Trigonal Sr2AuAl from first principles

This crystal was modelled from Sr2PdAl (R3m) by replacing Pd by Rh, then replacing Rh by Au.

The geometry is from r2SCAN (our DFT code, 500 eV cutoff) under symmetry constraints. Single-point runs followed with the hybrid HSE06 (our DFT code). Values from PBEsol (GPAW) and the machine-learned potential MACE-MPA-0 follow a separate relaxation.

Computing times, on virtual CPUs of a shared AMD EPYC server
Method | k-points | One run
r2SCAN (our DFT code) | 11×11×11 | 2 min on 1 CPU
r2SCAN (VASP) | 11×11×11 | not given
PBEsol (GPAW) | 11×11×11 | not given
r2SCAN+rVV10 (VASP) | 11×11×11 | not given
MS-PBEl (VASP) | 11×11×11 | not given
HSE06 (our DFT code) | 9×9×9 | 72 s on 8 CPUs
MACE-MPA-0 | n/a | under 1 s on 1 CPU
One run is the wall time to compute the 4-atom cell from scratch, at fixed geometry with those k-points, plus any analysis of its bands, orbitals and charges, which differs between methods.

The Fermi velocity is from interpolated bands, which at times puts it 10 to 20% too low. HSE06 tends to make a metal's bands too wide and its moments too large, so a GGA is often nearer to measurement. The density of states is a broadened average over interpolated bands, and can be 20% or more from the value at the Fermi level itself.

Trigonal, R3m (No. 160, hexagonal axes), with a = 4.539 Å, c = 24.219 Å
Al 3a (0, 0, 0.7545)
Sr 3a (0, 0, 0.0024), 3a (0, 0, 0.1732)
Au 3a (0, 0, 0.4210)

Property | r2SCAN | HSE06 | PBEsol | MACE-MPA-0
Formation energy (eV/atom) | −0.521 | n/a | −0.468 | −0.476
Volume per atom (Å³) | 36.01 | n/a | 34.51 | 35.87
Bulk modulus (GPa) | n/a | n/a | n/a | 19
Density of states at E_F (states/eV per atom) | 0.78 | 0.69 | 0.84 | n/a
Mean Fermi velocity (10⁵ m/s) | 4.0 | 4.5 | 3.7 | n/a

It has no band gap in r2SCAN. It has none in HSE06 either.

At 0 K, MACE-MPA-0 finds no imaginary vibration in a supercell of 32 atoms.